Computed properties of Bi2TiAlO6 (I4/m)

Bi2TiAlO6 was derived from Bi2FeAlO6 (I4/m; itself made from LaAlO3 by substitution) by replacing Fe by Ti.

How was it computed?
LDA: plane-wave DFT (VASP), gave the structure
MACE-MPA-0: machine-learned potential, relaxed for itself

Computing times, on virtual CPUs of a shared server
Method | k-points | One run
LDA (VASP) | 8×8×8 | 2.7 min on 2 CPUs
MACE-MPA-0 | n/a | under 1 s on 1 CPU
One run is the wall time to compute the 10-atom cell from scratch, at fixed geometry with those k-points, plus any analysis of its bands, orbitals and charges, which differs between methods.

A machine-learned potential finds that this structure, once disturbed, distorts and gains at least 24 meV per atom. The density of states is a broadened average over interpolated bands, and can be 20% or more from the value at the Fermi level itself. The orbitals' densities at the program's own Fermi level add up to more than the LDA density of states. Two such values in three are over 10% too low, and some by half.

Where are the atoms?
The crystal is tetragonal (I4/m). Its primitive cell in extended XYZ format, in Å:
10
Lattice="-2.6637 2.6637 3.9107 2.6637 -2.6637 3.9107 2.6637 2.6637 -3.9107" pbc="T T T"
O -1.027 1.588 3.911
O 3.691 1.075 0
O 1.075 1.636 0
O 1.588 1.027 3.911
O 0 0 5.832
O 0 0 1.989
Al 0 0 3.911
Ti 0 0 0
Bi 0 2.664 1.955
Bi 2.664 0 1.955

What is known of its stability?
At 0 K, MACE-MPA-0 finds it unstable, with imaginary vibration at the zone centre (down to 59i cm⁻¹).

What does the calculation predict?
Method | Formation energy (eV/atom) | Volume per atom (Å³) | Density of states at E_F (states/eV per atom)
LDA | −2.443 | 11.10 | 0.33
MACE-MPA-0 | n/a | 11.63 | n/a

It has no band gap in LDA, and the states at the Fermi level are mainly Ti d and Bi p.